Rb2CdF2Cl2 (I4/mmm)

The starting structure is a calculated one, made by putting other elements into a structure from the Materials Project or the Crystallography Open Database and relaxing it with the learned potential PET-OMat.

Our DFT code relaxed the cell in HSE06, with our DFT code's soft PAW datasets, plane waves to 420 eV, Gaussian smearing of 0.02 eV. A copy was also relaxed with r2SCAN (our DFT code), the machine-learned potential PET-MAD-S 1.6 and r2SCAN+D3(BJ)-ATM (our DFT code).

Computing times, on virtual CPUs of a shared AMD EPYC server
Method | k-points | One run
HSE06 (our DFT code) | 6×6×6 | 39 s on 4 CPUs
HSE06 (VASP) | 4×4×4 | not given
r2SCAN (our DFT code) | 6×6×6 | 43 s on 1 CPU
r2SCAN+D3(BJ)-ATM (our DFT code) | 6×6×6 | 27 s on 1 CPU
HISS (our DFT code) | 3×3×3 | 41 s on 1 CPU
PET-MAD-S 1.6 | n/a | under 1 s on 1 CPU
One run is the wall time to compute the 7-atom cell from scratch, at fixed geometry with those k-points, plus any analysis of its bands, orbitals and charges, which differs between methods. Semilocal runs correct the energies, forces and stresses of HSE06 (VASP) for a coarse k-mesh, and a single run's time leaves them out.

The crystal is tetragonal (I4/mmm). Its primitive cell in POSCAR format:
Rb2CdF2Cl2
1.0
0 -4.6164 0
-4.6164 0 0
2.3082 -2.3082 -8.0291
F Cl Rb Cd
2 2 2 1
Direct
0.5 0 0
0 0.5 0
0.1595 0.8405 0.681
0.8405 0.1595 0.319
0.3728 0.6272 0.2545
0.6272 0.3728 0.7455
0 0 0

At 0 K, PBEsol in our DFT code finds no imaginary vibration at the zone centre.

Property | HSE06 | r2SCAN | PET-MAD-S 1.6 | r2SCAN+D3(BJ)-ATM
Band gap (eV) | 5.30 | 4.45 | n/a | 4.49
Formation energy (eV/atom) | −2.213 | −2.376 | −2.398 | −2.415
Volume per atom (Å³) | 24.44 | 23.74 | 23.73 | 23.36
Bulk modulus (GPa) | n/a | n/a | 29 | n/a
Harmonic-mean electron mass (m_e) | n/a | 0.488 | n/a | 0.485
Harmonic-mean hole mass (m_e) | n/a | 4.05 | n/a | 4.10
Shear modulus (GPa) | n/a | n/a | 16 | n/a

In HSE06 the gap is indirect; the valence edge is mainly Cl p and F p; the conduction edge is mainly Cd s.